Al7P3Sb2As2 (P1)

This crystal was derived from Al7P3As4 (C2; itself made from AlAs by substitution) by replacing 50% of the As by Sb in an ordered pattern.

The geometry is from PBE (Quantum ESPRESSO, 40 Ry cutoff). Single-point runs followed with the hybrid HSE06@PBE (GPAW). Values from the machine-learned potential PET-OMat-S follow a separate relaxation.

Computing times, on virtual CPUs of a shared server
Method | k-points | One run
PBE (Quantum ESPRESSO) | 5×5×3 | not given
MS2 (GPAW) | 5×5×3 | 12 min on 8 CPUs
HSE06@PBE (GPAW) | 3×3×2 | 3.6 min on 4 CPUs
PET-OMat-S | n/a | under 1 s on 1 CPU
One run is the wall time to compute the 14-atom cell from scratch, at fixed geometry with those k-points, plus any analysis of its bands, orbitals and charges, which differs between methods.

The formation energy's elemental references include orthorhombic P.

Property | PBE | HSE06@PBE | PET-OMat-S
Band gap (eV) | 1.31 | 1.91 | n/a
Formation energy (eV/atom) | −0.433 | n/a | −0.421
Volume per atom (Å³) | 23.95 | n/a | 23.96
Bulk modulus (GPa) | n/a | n/a | 66

In PBE the gap is indirect; the valence edge is mainly Sb p, P p and As p. The tight-binding model GFN1-xTB disagrees on the volume per atom, giving 22.20 Å³.

At 0 K, PET-OMat-S finds no imaginary vibration in a supercell of 56 atoms. Its PBE energy of mixing from Al7P3As4 and Al7P3Sb4 in the C2 structure is +10 meV/atom.

The crystal is triclinic (P1). Its primitive cell in fractional coordinates:
a, b, c = 7.055, 7.055, 9.117 Å; α, β, γ = 97.56°, 97.56°, 48.31°
Al 0.0136 0.5588 0.3766
Al 0.7364 0.2589 0.4897
Al 0.4314 0.0129 0.6283
Al 0.1056 0.7384 0.7909
Al 0.8879 0.3915 0.9314
Al 0.5668 0.167 0.0635
Al 0.2597 0.871 0.2197
P 0.8234 0.8936 0.571
P 0.962 0.0337 0.0048
P 0.108 0.1769 0.4285
Sb 0.5321 0.6063 0.7125
Sb 0.68 0.7532 0.147
As 0.2511 0.3235 0.8484
As 0.3919 0.4642 0.2878